Hexagonal NdGaGe from first principles

The starting structure is that of NdAlSi (P-6m2), with Si replaced by Ge and Al replaced by Ga.

How was it computed?
We optimised the atoms and lattice with plane-wave PBE in VASP, keeping the symmetry. We then ran r2SCAN (VASP) on the result. For comparison we relaxed it with the machine-learned potential MACE-MPA-0.

Computing times, on virtual CPUs of a shared server
Method | k-points | One run
PBE (VASP) | 9×9×8 | 84 s on 4 CPUs
r2SCAN (VASP) | 9×9×8 | 6.2 min on 2 CPUs
MACE-MPA-0 | n/a | under 1 s on 1 CPU
One run is the wall time to compute the 3-atom cell from scratch, at fixed geometry with those k-points, plus any analysis of its bands, orbitals and charges, which differs between methods.

A machine-learned potential finds that this structure, once disturbed, distorts and gains at least 26 meV per atom. PBE: The 4f electrons are frozen in the core as in Lu3+, so there are no 4f levels or moments; without U the 4f levels lie too near the Fermi level. r2SCAN: The 4f electrons are frozen in the core as in Lu3+, so there are no 4f levels or moments; without U the 4f levels lie too near the Fermi level. Bulk NdGaGe was computed with parallel spins. At its relaxed geometry under PBE, the lower of two antiparallel starts ends about 15 meV per magnetic atom lower, so the moment, gap and stability given are not the ground state's.

Where are the atoms?
{"space_group": "P-6m2 (No. 187)", "abc_angstrom": [4.26, 4.26, 4.356], "angles": [90, 90, 120], "sites": [["Ga", "1f", 0.6667, 0.3333, 0.5], ["Ge", "1d", 0.3333, 0.6667, 0.5], ["Nd", "1a", 0, 0, 0]]}

What does the calculation predict?
Method | Formation energy (eV/atom) | Spin moment per atom (μB) | Volume per atom (Å³) | Bulk modulus (GPa)
PBE | −0.667 | 1.19 | 22.82 | n/a
MACE-MPA-0 | −0.710 | n/a | 22.23 | 71
r2SCAN | n/a | 1.17 | n/a | n/a

It has no band gap in PBE, and the states at the Fermi level are mainly Nd f. All-electron WC in the program Elk has no result, as it failed a test of convergence.

What is known of its stability?
At 0 K, MACE-MPA-0 finds it unstable, with imaginary vibration at the zone centre (down to 64i cm⁻¹).